Relaxed structures: Sc3Cu2Hg

In Sc3Cu2Hg, every Cu atom was replaced by Ni, Pd, Ag or Au. Each began in the structure of Sc3Cu2Hg, and the atoms and the lattice relaxed within its symmetry.

Sc3Cu2Hg (P4/mmm), relaxed in BEEF-vdW (VASP):
{"group": "P4/mmm", "cell": {"a": 3.323, "c": 10.377}, "sites": [["Cu", "2h", 0.5, 0.5, 0.1558], ["Hg", "1d", 0.5, 0.5, 0.5], ["Sc", "1a", 0, 0, 0], ["Sc", "2g", 0, 0, 0.3081]]}

Sc3Cu2Hg (P4/mmm), relaxed in HSE12s (our DFT code):
{"group": "P4/mmm", "cell": {"a": 3.336, "c": 10.191}, "sites": [["Cu", "2h", 0.5, 0.5, 0.1577], ["Hg", "1d", 0.5, 0.5, 0.5], ["Sc", "1a", 0, 0, 0], ["Sc", "2g", 0, 0, 0.3127]]}

Sc3Cu2Hg (P4/mmm), relaxed in HSE06 (our DFT code):
{"group": "P4/mmm", "cell": {"a": 3.324, "c": 10.172}, "sites": [["Cu", "2h", 0.5, 0.5, 0.1574], ["Hg", "1d", 0.5, 0.5, 0.5], ["Sc", "1a", 0, 0, 0], ["Sc", "2g", 0, 0, 0.3122]]}

Sc3Ni2Hg (P4/mmm), relaxed in BEEF-vdW (VASP) (doubtful: the k-mesh, or the interpolation on it, may be too coarse):
{"group": "P4/mmm", "cell": {"a": 3.216, "c": 10.487}, "sites": [["Hg", "1d", 0.5, 0.5, 0.5], ["Ni", "2h", 0.5, 0.5, 0.1531], ["Sc", "1a", 0, 0, 0], ["Sc", "2g", 0, 0, 0.2988]]}

Sc3Ni2Hg (P4/mmm), relaxed in HSE12s (our DFT code) (doubtful: the k-mesh, or the interpolation on it, may be too coarse):
{"group": "P4/mmm", "cell": {"a": 3.19, "c": 10.411}, "sites": [["Hg", "1d", 0.5, 0.5, 0.5], ["Ni", "2h", 0.5, 0.5, 0.1551], ["Sc", "1a", 0, 0, 0], ["Sc", "2g", 0, 0, 0.2997]]}

Sc3Pd2Hg (P4/mmm), relaxed in PBEsol (our DFT code) (doubtful: the k-mesh, or the interpolation on it, may be too coarse):
{"group": "P4/mmm", "cell": {"a": 3.256, "c": 10.5}, "sites": [["Hg", "1d", 0.5, 0.5, 0.5], ["Pd", "2h", 0.5, 0.5, 0.1589], ["Sc", "1a", 0, 0, 0], ["Sc", "2g", 0, 0, 0.3126]]}

Sc3Pd2Hg (P4/mmm), relaxed in BEEF-vdW (VASP) (doubtful: the k-mesh, or the interpolation on it, may be too coarse):
{"group": "P4/mmm", "cell": {"a": 3.325, "c": 10.719}, "sites": [["Hg", "1d", 0.5, 0.5, 0.5], ["Pd", "2h", 0.5, 0.5, 0.1585], ["Sc", "1a", 0, 0, 0], ["Sc", "2g", 0, 0, 0.3109]]}

Sc3Pd2Hg (P4/mmm), relaxed in HSE12s (our DFT code) (doubtful: the k-mesh, or the interpolation on it, may be too coarse):
{"group": "P4/mmm", "cell": {"a": 3.333, "c": 10.396}, "sites": [["Hg", "1d", 0.5, 0.5, 0.5], ["Pd", "2h", 0.5, 0.5, 0.1614], ["Sc", "1a", 0, 0, 0], ["Sc", "2g", 0, 0, 0.3136]]}

Sc3Pd2Hg (P4/mmm), relaxed in HSE06 (our DFT code) (doubtful: the k-mesh, or the interpolation on it, may be too coarse):
{"group": "P4/mmm", "cell": {"a": 3.363, "c": 10.159}, "sites": [["Hg", "1d", 0.5, 0.5, 0.5], ["Pd", "2h", 0.5, 0.5, 0.1605], ["Sc", "1a", 0, 0, 0], ["Sc", "2g", 0, 0, 0.3139]]}

Sc3Ag2Hg (P4/mmm), relaxed in PBEsol (our DFT code):
{"group": "P4/mmm", "cell": {"a": 3.399, "c": 10.305}, "sites": [["Ag", "2h", 0.5, 0.5, 0.1642], ["Hg", "1d", 0.5, 0.5, 0.5], ["Sc", "1a", 0, 0, 0], ["Sc", "2g", 0, 0, 0.3265]]}

Sc3Ag2Hg (P4/mmm), relaxed in BEEF-vdW (VASP):
{"group": "P4/mmm", "cell": {"a": 3.475, "c": 10.555}, "sites": [["Ag", "2h", 0.5, 0.5, 0.1639], ["Hg", "1d", 0.5, 0.5, 0.5], ["Sc", "1a", 0, 0, 0], ["Sc", "2g", 0, 0, 0.3258]]}

Sc3Ag2Hg (P4/mmm), relaxed in HSE12s (our DFT code):
{"group": "P4/mmm", "cell": {"a": 3.457, "c": 10.427}, "sites": [["Ag", "2h", 0.5, 0.5, 0.1639], ["Hg", "1d", 0.5, 0.5, 0.5], ["Sc", "1a", 0, 0, 0], ["Sc", "2g", 0, 0, 0.3248]]}

Sc3Ag2Hg (P4/mmm), relaxed in HSE06 (our DFT code):
{"group": "P4/mmm", "cell": {"a": 3.448, "c": 10.414}, "sites": [["Ag", "2h", 0.5, 0.5, 0.1637], ["Hg", "1d", 0.5, 0.5, 0.5], ["Sc", "1a", 0, 0, 0], ["Sc", "2g", 0, 0, 0.3243]]}

Sc3Au2Hg (P4/mmm), relaxed in PBEsol (our DFT code):
{"group": "P4/mmm", "cell": {"a": 3.388, "c": 10.209}, "sites": [["Au", "2h", 0.5, 0.5, 0.1646], ["Hg", "1d", 0.5, 0.5, 0.5], ["Sc", "1a", 0, 0, 0], ["Sc", "2g", 0, 0, 0.3232]]}

Sc3Au2Hg (P4/mmm), relaxed in BEEF-vdW (VASP):
{"group": "P4/mmm", "cell": {"a": 3.45, "c": 10.494}, "sites": [["Au", "2h", 0.5, 0.5, 0.1646], ["Hg", "1d", 0.5, 0.5, 0.5], ["Sc", "1a", 0, 0, 0], ["Sc", "2g", 0, 0, 0.3221]]}

Sc3Au2Hg (P4/mmm), relaxed in HSE12s (our DFT code):
{"group": "P4/mmm", "cell": {"a": 3.424, "c": 10.382}, "sites": [["Au", "2h", 0.5, 0.5, 0.1645], ["Hg", "1d", 0.5, 0.5, 0.5], ["Sc", "1a", 0, 0, 0], ["Sc", "2g", 0, 0, 0.3196]]}

Sc3Au2Hg (P4/mmm), relaxed in HSE06 (our DFT code):
{"group": "P4/mmm", "cell": {"a": 3.42, "c": 10.367}, "sites": [["Au", "2h", 0.5, 0.5, 0.1646], ["Hg", "1d", 0.5, 0.5, 0.5], ["Sc", "1a", 0, 0, 0], ["Sc", "2g", 0, 0, 0.3197]]}

Sc3Pd2Hg (P4/mmm), held on the lattice of Sc3Cu2Hg, relaxed in r2SCAN (our DFT code):
{"group": "P4/mmm", "cell": {"a": 3.287, "c": 10.231}, "sites": [["Hg", "1d", 0.5, 0.5, 0.5], ["Pd", "2h", 0.5, 0.5, 0.1598], ["Sc", "1a", 0, 0, 0], ["Sc", "2g", 0, 0, 0.3155]]}

Sc3Pd2Hg (P4/mmm), held on the lattice of Sc3Cu2Hg, relaxed in PBEsol (our DFT code):
{"group": "P4/mmm", "cell": {"a": 3.257, "c": 10.152}, "sites": [["Hg", "1d", 0.5, 0.5, 0.5], ["Pd", "2h", 0.5, 0.5, 0.1593], ["Sc", "1a", 0, 0, 0], ["Sc", "2g", 0, 0, 0.3153]]}

Sc3Pd2Hg (P4/mmm), held on the lattice of Sc3Cu2Hg, relaxed in BEEF-vdW (VASP):
{"group": "P4/mmm", "cell": {"a": 3.323, "c": 10.377}, "sites": [["Hg", "1d", 0.5, 0.5, 0.5], ["Pd", "2h", 0.5, 0.5, 0.1592], ["Sc", "1a", 0, 0, 0], ["Sc", "2g", 0, 0, 0.3138]]}

Sc3Pd2Hg (P4/mmm), held on the lattice of Sc3Cu2Hg, relaxed in HSE12s (our DFT code):
{"group": "P4/mmm", "cell": {"a": 3.338, "c": 10.183}, "sites": [["Hg", "1d", 0.5, 0.5, 0.5], ["Pd", "2h", 0.5, 0.5, 0.1606], ["Sc", "1a", 0, 0, 0], ["Sc", "2g", 0, 0, 0.3139]]}

Sc3Pd2Hg (P4/mmm), held on the lattice of Sc3Cu2Hg, relaxed in HSE06 (our DFT code):
{"group": "P4/mmm", "cell": {"a": 3.325, "c": 10.167}, "sites": [["Hg", "1d", 0.5, 0.5, 0.5], ["Pd", "2h", 0.5, 0.5, 0.1603], ["Sc", "1a", 0, 0, 0], ["Sc", "2g", 0, 0, 0.314]]}
